Relaxed structures: Al3PAs2

In Al3PAs2, every Al atom was replaced by Ga or In. Each began in the structure of Al3PAs2, and the atoms and the lattice relaxed within its symmetry.

Al3PAs2 (I-4m2), relaxed in PW91 (GPAW):
{"group": "I-4m2", "cell": {"a": 4.0, "c": 16.938}, "sites": [["Al", "2a", 0, 0, 0], ["Al", "4e", 0, 0, 0.3293], ["As", "4f", 0, 0.5, 0.0854], ["P", "2d", 0, 0.5, 0.75]]}

Al3PAs2 (I-4m2), relaxed in LAK (VASP):
{"group": "I-4m2", "cell": {"a": 3.998, "c": 16.947}, "sites": [["Al", "2a", 0, 0, 0], ["Al", "4e", 0, 0, 0.3292], ["As", "4f", 0, 0.5, 0.0854], ["P", "2d", 0, 0.5, 0.75]]}

Ga3PAs2 (I-4m2), relaxed in PW91 (GPAW):
{"group": "I-4m2", "cell": {"a": 4.024, "c": 17.026}, "sites": [["As", "4f", 0, 0.5, 0.0852], ["Ga", "2a", 0, 0, 0], ["Ga", "4e", 0, 0, 0.3296], ["P", "2d", 0, 0.5, 0.75]]}

Ga3PAs2 (I-4m2), relaxed in LAK (VASP):
{"group": "I-4m2", "cell": {"a": 4.015, "c": 17.045}, "sites": [["As", "4f", 0, 0.5, 0.0852], ["Ga", "2a", 0, 0, 0], ["Ga", "4e", 0, 0, 0.3295], ["P", "2d", 0, 0.5, 0.75]]}

Ga3PAs2 (I-4m2), relaxed in LDA (CP2K):
{"group": "I-4m2", "cell": {"a": 3.926, "c": 16.615}, "sites": [["As", "4f", 0, 0.5, 0.0853], ["Ga", "2a", 0, 0, 0], ["Ga", "4e", 0, 0, 0.3293], ["P", "2d", 0, 0.5, 0.75]]}

In3PAs2 (I-4m2), relaxed in PW91 (GPAW):
{"group": "I-4m2", "cell": {"a": 4.311, "c": 18.244}, "sites": [["As", "4f", 0, 0.5, 0.0852], ["In", "2a", 0, 0, 0], ["In", "4e", 0, 0, 0.3295], ["P", "2d", 0, 0.5, 0.75]]}

In3PAs2 (I-4m2), relaxed in LAK (VASP):
{"group": "I-4m2", "cell": {"a": 4.345, "c": 18.338}, "sites": [["As", "4f", 0, 0.5, 0.0853], ["In", "2a", 0, 0, 0], ["In", "4e", 0, 0, 0.3295], ["P", "2d", 0, 0.5, 0.75]]}

Ga3PAs2 (I-4m2), held on the lattice of Al3PAs2, relaxed in PBEsol (VASP):
{"group": "I-4m2", "cell": {"a": 3.97, "c": 16.804}, "sites": [["As", "4f", 0, 0.5, 0.0853], ["Ga", "2a", 0, 0, 0], ["Ga", "4e", 0, 0, 0.3293], ["P", "2d", 0, 0.5, 0.75]]}

Ga3PAs2 (I-4m2), held on the lattice of Al3PAs2, relaxed in PW91 (GPAW):
{"group": "I-4m2", "cell": {"a": 4.0, "c": 16.938}, "sites": [["As", "4f", 0, 0.5, 0.0852], ["Ga", "2a", 0, 0, 0], ["Ga", "4e", 0, 0, 0.3295], ["P", "2d", 0, 0.5, 0.75]]}

Ga3PAs2 (I-4m2), held on the lattice of Al3PAs2, relaxed in LAK (VASP):
{"group": "I-4m2", "cell": {"a": 3.998, "c": 16.947}, "sites": [["As", "4f", 0, 0.5, 0.0853], ["Ga", "2a", 0, 0, 0], ["Ga", "4e", 0, 0, 0.3293], ["P", "2d", 0, 0.5, 0.75]]}

Ga3PAs2 (I-4m2), held on the lattice of Al3PAs2, relaxed in LDA (CP2K):
{"group": "I-4m2", "cell": {"a": 3.936, "c": 16.667}, "sites": [["As", "4f", 0, 0.5, 0.0852], ["Ga", "2a", 0, 0, 0], ["Ga", "4e", 0, 0, 0.3294], ["P", "2d", 0, 0.5, 0.75]]}
